Relaxed structures: Hf5N5O2

In Hf5N5O2, one Hf atom in 15 (next to 4 N and 2 O) was replaced by Ti, V or Zr. All runs used one cell of 36 atoms, in which the atoms and the lattice relaxed.

Ti substituting for Hf (next to 4 N and 2 O) in Hf5N5O2 (C2/m), 1 in 15, relaxed in PBE:
{"group": "C2/m", "cell": {"a": 10.384, "b": 9.205, "c": 9.122, "beta": 105.36}, "sites": [["Hf", "4g", 0, 0.3284, 0], ["Hf", "4i", 0.1116, 0, 0.42], ["Hf", "4i", 0.2086, 0.5, 0.8165], ["Hf", "8j", 0.1132, 0.3338, 0.4235], ["Hf", "8j", 0.2019, 0.1665, 0.8097], ["N", "2d", 0, 0.5, 0.5], ["N", "4h", 0, 0.1664, 0.5], ["N", "4i", 0.1568, 0.5, 0.0531], ["N", "4i", 0.2387, 0.5, 0.3529], ["N", "8j", 0.1541, 0.1646, 0.0514], ["N", "8j", 0.2366, 0.1674, 0.3516], ["O", "4i", 0.0432, 0, 0.7931], ["O", "8j", 0.0449, 0.3333, 0.787], ["Ti", "2a", 0, 0, 0]]}

V substituting for Hf (next to 4 N and 2 O) in Hf5N5O2 (C2/m), 1 in 15, spin-polarized, relaxed in PBE:
{"group": "C2/m", "cell": {"a": 10.378, "b": 9.212, "c": 9.123, "beta": 105.58}, "sites": [["Hf", "4g", 0, 0.3266, 0], ["Hf", "4i", 0.1106, 0, 0.4172], ["Hf", "4i", 0.2106, 0.5, 0.8197], ["Hf", "8j", 0.1133, 0.3341, 0.4232], ["Hf", "8j", 0.2015, 0.1663, 0.8096], ["N", "2d", 0, 0.5, 0.5], ["N", "4h", 0, 0.1666, 0.5], ["N", "4i", 0.1566, 0.5, 0.0531], ["N", "4i", 0.2375, 0.5, 0.3536], ["N", "8j", 0.1542, 0.165, 0.0489], ["N", "8j", 0.2353, 0.1674, 0.3511], ["O", "4i", 0.0466, 0, 0.7914], ["O", "8j", 0.0457, 0.3338, 0.7869], ["V", "2a", 0, 0, 0]]}

Zr substituting for Hf (next to 4 N and 2 O) in Hf5N5O2 (C2/m), 1 in 15, relaxed in PBE:
{"group": "C2/m", "cell": {"a": 10.451, "b": 9.238, "c": 9.153, "beta": 105.5}, "sites": [["Hf", "4g", 0, 0.3329, 0], ["Hf", "4i", 0.1127, 0, 0.4232], ["Hf", "4i", 0.2041, 0.5, 0.8106], ["Hf", "8j", 0.1128, 0.3333, 0.4238], ["Hf", "8j", 0.2037, 0.1669, 0.8093], ["N", "2d", 0, 0.5, 0.5], ["N", "4h", 0, 0.1668, 0.5], ["N", "4i", 0.1565, 0.5, 0.0532], ["N", "4i", 0.2367, 0.5, 0.3531], ["N", "8j", 0.1575, 0.168, 0.0537], ["N", "8j", 0.2368, 0.1668, 0.3529], ["O", "4i", 0.0462, 0, 0.786], ["O", "8j", 0.0449, 0.3332, 0.787], ["Zr", "2a", 0, 0, 0]]}
